Relaxed structures: BaSrO4

Biaxial strain was applied to BaSrO4 in the (100) plane. Positive strain is tensile. Indices refer to the conventional cell of the ordered crystal (Cmmm). On the tetragonal axes of the simpler crystal in which Sr and Ba aren't told apart, (100) is of the type {110}. The atoms and the rest of the lattice relaxed, so that the only stress is the imposed one.

BaSrO4 (Cmmm), relaxed in LDA (our DFT code):
{"group": "Cmmm", "cell": {"a": 5.122, "b": 6.553, "c": 5.122}, "sites": [["Ba", "2c", 0, 0.5, 0.5], ["O", "4i", 0, 0.3885, 0], ["O", "4j", 0, 0.1107, 0.5], ["Sr", "2a", 0, 0, 0]]}

BaSrO4 (Cmmm), relaxed in BEEF-vdW (VASP):
{"group": "Cmmm", "cell": {"a": 5.286, "b": 6.947, "c": 5.285}, "sites": [["Ba", "2c", 0, 0.5, 0.5], ["O", "4i", 0, 0.3903, 0], ["O", "4j", 0, 0.1089, 0.5], ["Sr", "2a", 0, 0, 0]]}

BaSrO4 (Cmmm), relaxed in r2SCAN+D4 (our DFT code):
{"group": "Cmmm", "cell": {"a": 5.208, "b": 6.745, "c": 5.208}, "sites": [["Ba", "2c", 0, 0.5, 0.5], ["O", "4i", 0, 0.3895, 0], ["O", "4j", 0, 0.1095, 0.5], ["Sr", "2a", 0, 0, 0]]}

BaSrO4 (Cmmm), relaxed in PBEsol+D3 (SIESTA):
{"group": "Cmmm", "cell": {"a": 5.173, "b": 6.679, "c": 5.172}, "sites": [["Ba", "2c", 0, 0.5, 0.5], ["O", "4i", 0, 0.3879, 0], ["O", "4j", 0, 0.1112, 0.5], ["Sr", "2a", 0, 0, 0]]}

BaSrO4 (Cmmm), -1% biaxial strain in the (100) plane, relaxed in r2SCAN (our DFT code):
{"group": "Cmmm", "cell": {"a": 5.25, "b": 6.695, "c": 5.169}, "sites": [["Ba", "2c", 0, 0.5, 0.5], ["O", "4i", 0, 0.3888, 0], ["O", "4j", 0, 0.1101, 0.5], ["Sr", "2a", 0, 0, 0]]}

BaSrO4 (Cmmm), -1% biaxial strain in the (100) plane, relaxed in PBEsol (VASP):
{"group": "Cmmm", "cell": {"a": 5.212, "b": 6.621, "c": 5.13}, "sites": [["Ba", "2c", 0, 0.5, 0.5], ["O", "4i", 0, 0.3878, 0], ["O", "4j", 0, 0.1114, 0.5], ["Sr", "2a", 0, 0, 0]]}

BaSrO4 (Cmmm), -1% biaxial strain in the (100) plane, relaxed in LDA (our DFT code):
{"group": "Cmmm", "cell": {"a": 5.149, "b": 6.488, "c": 5.07}, "sites": [["Ba", "2c", 0, 0.5, 0.5], ["O", "4i", 0, 0.3876, 0], ["O", "4j", 0, 0.1115, 0.5], ["Sr", "2a", 0, 0, 0]]}

BaSrO4 (Cmmm), -1% biaxial strain in the (100) plane, relaxed in BEEF-vdW (VASP):
{"group": "Cmmm", "cell": {"a": 5.317, "b": 6.876, "c": 5.233}, "sites": [["Ba", "2c", 0, 0.5, 0.5], ["O", "4i", 0, 0.3894, 0], ["O", "4j", 0, 0.1097, 0.5], ["Sr", "2a", 0, 0, 0]]}

BaSrO4 (Cmmm), -1% biaxial strain in the (100) plane, relaxed in r2SCAN+D4 (our DFT code):
{"group": "Cmmm", "cell": {"a": 5.236, "b": 6.678, "c": 5.156}, "sites": [["Ba", "2c", 0, 0.5, 0.5], ["O", "4i", 0, 0.3886, 0], ["O", "4j", 0, 0.1104, 0.5], ["Sr", "2a", 0, 0, 0]]}

BaSrO4 (Cmmm), -1% biaxial strain in the (100) plane, relaxed in PBEsol+D3 (SIESTA):
{"group": "Cmmm", "cell": {"a": 5.197, "b": 6.613, "c": 5.12}, "sites": [["Ba", "2c", 0, 0.5, 0.5], ["O", "4i", 0, 0.3871, 0], ["O", "4j", 0, 0.112, 0.5], ["Sr", "2a", 0, 0, 0]]}

BaSrO4 (Cmmm), -0.5% biaxial strain in the (100) plane, relaxed in r2SCAN (our DFT code):
{"group": "Cmmm", "cell": {"a": 5.235, "b": 6.729, "c": 5.195}, "sites": [["Ba", "2c", 0, 0.5, 0.5], ["O", "4i", 0, 0.3893, 0], ["O", "4j", 0, 0.1097, 0.5], ["Sr", "2a", 0, 0, 0]]}

BaSrO4 (Cmmm), -0.5% biaxial strain in the (100) plane, relaxed in PBEsol (VASP):
{"group": "Cmmm", "cell": {"a": 5.197, "b": 6.655, "c": 5.156}, "sites": [["Ba", "2c", 0, 0.5, 0.5], ["O", "4i", 0, 0.3883, 0], ["O", "4j", 0, 0.111, 0.5], ["Sr", "2a", 0, 0, 0]]}

BaSrO4 (Cmmm), -0.5% biaxial strain in the (100) plane, relaxed in LDA (our DFT code):
{"group": "Cmmm", "cell": {"a": 5.136, "b": 6.521, "c": 5.096}, "sites": [["Ba", "2c", 0, 0.5, 0.5], ["O", "4i", 0, 0.3881, 0], ["O", "4j", 0, 0.1111, 0.5], ["Sr", "2a", 0, 0, 0]]}

BaSrO4 (Cmmm), -0.5% biaxial strain in the (100) plane, relaxed in BEEF-vdW (VASP):
{"group": "Cmmm", "cell": {"a": 5.301, "b": 6.911, "c": 5.259}, "sites": [["Ba", "2c", 0, 0.5, 0.5], ["O", "4i", 0, 0.3899, 0], ["O", "4j", 0, 0.1093, 0.5], ["Sr", "2a", 0, 0, 0]]}

BaSrO4 (Cmmm), -0.5% biaxial strain in the (100) plane, relaxed in r2SCAN+D4 (our DFT code):
{"group": "Cmmm", "cell": {"a": 5.222, "b": 6.712, "c": 5.182}, "sites": [["Ba", "2c", 0, 0.5, 0.5], ["O", "4i", 0, 0.3891, 0], ["O", "4j", 0, 0.1099, 0.5], ["Sr", "2a", 0, 0, 0]]}

BaSrO4 (Cmmm), -0.5% biaxial strain in the (100) plane, relaxed in PBEsol+D3 (SIESTA):
{"group": "Cmmm", "cell": {"a": 5.185, "b": 6.646, "c": 5.146}, "sites": [["Ba", "2c", 0, 0.5, 0.5], ["O", "4i", 0, 0.3875, 0], ["O", "4j", 0, 0.1116, 0.5], ["Sr", "2a", 0, 0, 0]]}

BaSrO4 (Cmmm), +0.5% biaxial strain in the (100) plane, relaxed in r2SCAN (our DFT code):
{"group": "Cmmm", "cell": {"a": 5.207, "b": 6.797, "c": 5.247}, "sites": [["Ba", "2c", 0, 0.5, 0.5], ["O", "4i", 0, 0.3902, 0], ["O", "4j", 0, 0.1089, 0.5], ["Sr", "2a", 0, 0, 0]]}

BaSrO4 (Cmmm), +0.5% biaxial strain in the (100) plane, relaxed in PBEsol (VASP):
{"group": "Cmmm", "cell": {"a": 5.168, "b": 6.721, "c": 5.207}, "sites": [["Ba", "2c", 0, 0.5, 0.5], ["O", "4i", 0, 0.3892, 0], ["O", "4j", 0, 0.1102, 0.5], ["Sr", "2a", 0, 0, 0]]}

BaSrO4 (Cmmm), +0.5% biaxial strain in the (100) plane, relaxed in LDA (our DFT code):
{"group": "Cmmm", "cell": {"a": 5.109, "b": 6.586, "c": 5.147}, "sites": [["Ba", "2c", 0, 0.5, 0.5], ["O", "4i", 0, 0.389, 0], ["O", "4j", 0, 0.1103, 0.5], ["Sr", "2a", 0, 0, 0]]}

BaSrO4 (Cmmm), +0.5% biaxial strain in the (100) plane, relaxed in BEEF-vdW (VASP):
{"group": "Cmmm", "cell": {"a": 5.272, "b": 6.98, "c": 5.312}, "sites": [["Ba", "2c", 0, 0.5, 0.5], ["O", "4i", 0, 0.3908, 0], ["O", "4j", 0, 0.1084, 0.5], ["Sr", "2a", 0, 0, 0]]}

BaSrO4 (Cmmm), +0.5% biaxial strain in the (100) plane, relaxed in r2SCAN+D4 (our DFT code):
{"group": "Cmmm", "cell": {"a": 5.194, "b": 6.779, "c": 5.234}, "sites": [["Ba", "2c", 0, 0.5, 0.5], ["O", "4i", 0, 0.39, 0], ["O", "4j", 0, 0.1091, 0.5], ["Sr", "2a", 0, 0, 0]]}

BaSrO4 (Cmmm), +0.5% biaxial strain in the (100) plane, relaxed in PBEsol+D3 (SIESTA):
{"group": "Cmmm", "cell": {"a": 5.161, "b": 6.713, "c": 5.197}, "sites": [["Ba", "2c", 0, 0.5, 0.5], ["O", "4i", 0, 0.3884, 0], ["O", "4j", 0, 0.1108, 0.5], ["Sr", "2a", 0, 0, 0]]}

BaSrO4 (Cmmm), +1% biaxial strain in the (100) plane, relaxed in r2SCAN (our DFT code):
{"group": "Cmmm", "cell": {"a": 5.193, "b": 6.83, "c": 5.273}, "sites": [["Ba", "2c", 0, 0.5, 0.5], ["O", "4i", 0, 0.3906, 0], ["O", "4j", 0, 0.1085, 0.5], ["Sr", "2a", 0, 0, 0]]}

BaSrO4 (Cmmm), +1% biaxial strain in the (100) plane, relaxed in PBEsol (VASP):
{"group": "Cmmm", "cell": {"a": 5.155, "b": 6.755, "c": 5.233}, "sites": [["Ba", "2c", 0, 0.5, 0.5], ["O", "4i", 0, 0.3896, 0], ["O", "4j", 0, 0.1097, 0.5], ["Sr", "2a", 0, 0, 0]]}

BaSrO4 (Cmmm), +1% biaxial strain in the (100) plane, relaxed in LDA (our DFT code):
{"group": "Cmmm", "cell": {"a": 5.096, "b": 6.619, "c": 5.173}, "sites": [["Ba", "2c", 0, 0.5, 0.5], ["O", "4i", 0, 0.3894, 0], ["O", "4j", 0, 0.1099, 0.5], ["Sr", "2a", 0, 0, 0]]}

BaSrO4 (Cmmm), +1% biaxial strain in the (100) plane, relaxed in BEEF-vdW (VASP):
{"group": "Cmmm", "cell": {"a": 5.257, "b": 7.015, "c": 5.338}, "sites": [["Ba", "2c", 0, 0.5, 0.5], ["O", "4i", 0, 0.3912, 0], ["O", "4j", 0, 0.108, 0.5], ["Sr", "2a", 0, 0, 0]]}

BaSrO4 (Cmmm), +1% biaxial strain in the (100) plane, relaxed in r2SCAN+D4 (our DFT code):
{"group": "Cmmm", "cell": {"a": 5.181, "b": 6.813, "c": 5.26}, "sites": [["Ba", "2c", 0, 0.5, 0.5], ["O", "4i", 0, 0.3904, 0], ["O", "4j", 0, 0.1087, 0.5], ["Sr", "2a", 0, 0, 0]]}

BaSrO4 (Cmmm), +1% biaxial strain in the (100) plane, relaxed in PBEsol+D3 (SIESTA):
{"group": "Cmmm", "cell": {"a": 5.149, "b": 6.747, "c": 5.223}, "sites": [["Ba", "2c", 0, 0.5, 0.5], ["O", "4i", 0, 0.3888, 0], ["O", "4j", 0, 0.1104, 0.5], ["Sr", "2a", 0, 0, 0]]}

BaSrO4 (Cmmm), +1% biaxial strain in the (100) plane, other dimensions held, relaxed in r2SCAN (our DFT code):
{"group": "Cmmm", "cell": {"a": 5.222, "b": 6.83, "c": 5.273}, "sites": [["Ba", "2c", 0, 0.5, 0.5], ["O", "4i", 0, 0.3906, 0], ["O", "4j", 0, 0.1085, 0.5], ["Sr", "2a", 0, 0, 0]]}

BaSrO4 (Cmmm), +1% biaxial strain in the (100) plane, other dimensions held, relaxed in PBEsol (VASP):
{"group": "Cmmm", "cell": {"a": 5.182, "b": 6.755, "c": 5.233}, "sites": [["Ba", "2c", 0, 0.5, 0.5], ["O", "4i", 0, 0.3896, 0], ["O", "4j", 0, 0.1097, 0.5], ["Sr", "2a", 0, 0, 0]]}

BaSrO4 (Cmmm), +1% biaxial strain in the (100) plane, other dimensions held, relaxed in LDA (our DFT code):
{"group": "Cmmm", "cell": {"a": 5.122, "b": 6.619, "c": 5.173}, "sites": [["Ba", "2c", 0, 0.5, 0.5], ["O", "4i", 0, 0.3894, 0], ["O", "4j", 0, 0.1099, 0.5], ["Sr", "2a", 0, 0, 0]]}

BaSrO4 (Cmmm), +1% biaxial strain in the (100) plane, other dimensions held, relaxed in BEEF-vdW (VASP):
{"group": "Cmmm", "cell": {"a": 5.286, "b": 7.015, "c": 5.338}, "sites": [["Ba", "2c", 0, 0.5, 0.5], ["O", "4i", 0, 0.3912, 0], ["O", "4j", 0, 0.108, 0.5], ["Sr", "2a", 0, 0, 0]]}

BaSrO4 (Cmmm), +1% biaxial strain in the (100) plane, other dimensions held, relaxed in r2SCAN+D4 (our DFT code):
{"group": "Cmmm", "cell": {"a": 5.208, "b": 6.813, "c": 5.26}, "sites": [["Ba", "2c", 0, 0.5, 0.5], ["O", "4i", 0, 0.3904, 0], ["O", "4j", 0, 0.1087, 0.5], ["Sr", "2a", 0, 0, 0]]}

BaSrO4 (Cmmm), +1% biaxial strain in the (100) plane, other dimensions held, relaxed in PBEsol+D3 (SIESTA):
{"group": "Cmmm", "cell": {"a": 5.172, "b": 6.747, "c": 5.223}, "sites": [["Ba", "2c", 0, 0.5, 0.5], ["O", "4i", 0, 0.3888, 0], ["O", "4j", 0, 0.1103, 0.5], ["Sr", "2a", 0, 0, 0]]}
